Computed properties of BeHg2SSe2 (Imm2)

This crystal was built from BeZn2SSe2 (Imm2; itself made from ZnSe by substitution) by replacing Zn by Hg.

VASP relaxed the cell in PBEsol, with PBE PAW potentials (Be, S, Se, Hg), a 450 eV cutoff, Gaussian smearing of 0.02 eV. A copy was also relaxed with the hybrid HSE06 (VASP), the machine-learned potential PET-OMAD-S and r2SCAN (VASP).

Computing times, on virtual CPUs of a shared Intel Xeon server
Method | k-points | One run
PBEsol (VASP) | 7×7×7 | 71 s on 1 CPU
r2SCAN (VASP) | 7×7×7 | 3.9 min on 2 CPUs
LMBJ (VASP) | 7×7×7 | 2.9 min on 1 CPU
sX-LDA (VASP) | 4×4×4 | 4 min on 12 CPUs
HSE06 (VASP) | 4×4×4 | 3.7 min on 16 CPUs
PET-OMAD-S | n/a | under 1 s on 1 CPU
One run is the wall time to compute the 6-atom cell from scratch, at fixed geometry with those k-points, plus any analysis of its bands, orbitals and charges, which differs between methods. Semilocal runs correct the energies, forces and stresses of HSE06 (VASP) for a coarse k-mesh, and a single run's time leaves them out.

Spin-orbit coupling is left out of the properties listed below, though the crystal holds Hg. The formation energy's elemental references include the S8 molecule. The HSE06 k-mesh is coarse, which can put its gap about 0.1 eV off.

The crystal is orthorhombic (Imm2). Its primitive cell in POSCAR format:
BeHg2SSe2
1.0
0 -3.9132 0
-3.9814 0 0
1.9907 -1.9566 -8.9515
Be S Hg Se
1 1 2 2
Direct
0.6718 0.3282 0.6565
0.228 0.272 0.5439
0.0102 0.9898 0.9796
0.3166 0.6834 0.3668
0.9146 0.5854 0.1707
0.6087 0.8913 0.7825

Be has 2 S at 2.20 and 2 Se at 2.29 Å.

Property | PBEsol | HSE06 | PET-OMAD-S | r2SCAN
Band gap (eV) | 0.00 | 0.81 | n/a | 0.25
Formation energy (eV/atom) | −0.352 | −0.439 | −0.371 | −0.416
Volume per atom (Å³) | 23.24 | 23.61 | 23.08 | 23.75
Bulk modulus (GPa) | 62 | n/a | 61 | n/a
Shear modulus (GPa) | 19 | n/a | 23 | n/a
Debye temperature from elasticity (K) | 189 | n/a | 211 | n/a
Highest TO phonon at Γ (cm⁻¹) | 474 | n/a | 477 | 477

It has no band gap in PBEsol.

At 0 K, PBEsol finds no imaginary vibration at the zone centre, though r2SCAN finds a vibration that is very soft or unstable.